Trigonal Cu2CoF6 from first principles

The starting structure is that of Li2MnF6 (P-3m1), with Mn replaced by Co, and Li replaced by Cu.

VASP relaxed the atoms and the lattice in PBE+U, with PBE PAW potentials (F, Co, Cu), a 520 eV cutoff, Gaussian smearing of 0.05 eV, U = 3.32 eV on Co d and 3×3×5 k-points along the computed cell's own vectors. r2SCAN was run once at that geometry, with no U, from the same starting spins. The spins are collinear and spin–orbit coupling is left out, so no moment has an orbital part. An atom's moment is the part within a sphere round it, so the atoms' moments needn't add up to the cell's. In a test, such moments on V to Ni lay typically 0.2 to 0.4 μB from measured ordered moments. In a test, a search of spin orders like the one below ended with antiparallel spins for three in four known antiferromagnets, and with parallel ones for seven in eight ferromagnets.

Computing times, on virtual CPUs of a shared server
Method | k-points | Work | Runs | Total CPU time
PBE+U (VASP) | 3×3×5 | 1 cell of 27 atoms, relaxed | 6 | 28 h
r2SCAN (VASP) | 3×3×5 | 1 cell of 27 atoms, fixed geometry | 1 | 4.7 h
A total includes any relaxation, mostly from another method's geometry, and further runs for band edges, spin states, other properties or references, whose cells and meshes can differ.

A machine-learned potential finds that the relaxed structure, once disturbed, distorts and gains about 19 meV per atom or more. In a metal, r2SCAN tends to overstate moments. The PBE+U formation energy is against the pure elements, each relaxed by the same method but with no U on Co. It includes the fitted corrections of Wang et al. (2021) that the Materials Project uses: −0.462 eV for each F and −1.638 eV for each Co. In a test on known compounds, such values lay typically 0.05 eV per atom from measured enthalpies, and over 0.18 in one case of ten. It doesn't show whether the crystal is stable against other compounds.

Net spin moment of the 27-atom cell: PBE+U gives 15.00 μB, r2SCAN gives 15.00 μB
Formation energy: PBE+U gives −1.922 eV/atom
Volume: PBE+U gives 12.17 Å³ per atom

In PBE+U the state given has parallel spins, and no gap or one of under 0.1 eV. Its spins started with sizes of 4 μB on Co and 1 μB on Cu. The crystal was first relaxed from a start with parallel spins, and two other patterns of signs were then tried at that geometry. The first state is the one given. The nearest other had antiparallel spins that don't cancel, with a net moment of 3.01 μB for this cell, and lay 32 meV per atom of Co or Cu above it. An order that wasn't tried may lie lower. The relaxation kept the symmetry of the atoms and their starting spins. Any distortions of under 0.02 Å were then averaged out.

The crystal is trigonal, P-3m1 (No. 164), with a = 9.240 Å, c = 4.444 Å. These and the sites are of the conventional cell, and the computed one has 27 atoms.

Element | Site | Position | Spin moment in PBE+U (μB) | Spin moment in r2SCAN (μB)
F | 6i | 0.1157, 0.2315, 0.2085 | 0.12 | 0.12
F | 6i | 0.4497, 0.2248, 0.2514 | 0.10 | 0.08
F | 6i | 0.1127, 0.5563, 0.2392 | 0.11 | 0.11
Co | 2d | 2/3, 1/3, 0.4934 | 2.85 | 2.88
Co | 1a | 0, 0, 0 | 2.79 | 2.78
Cu | 6g | 0, 0.3409, 0 | 0.72 | 0.74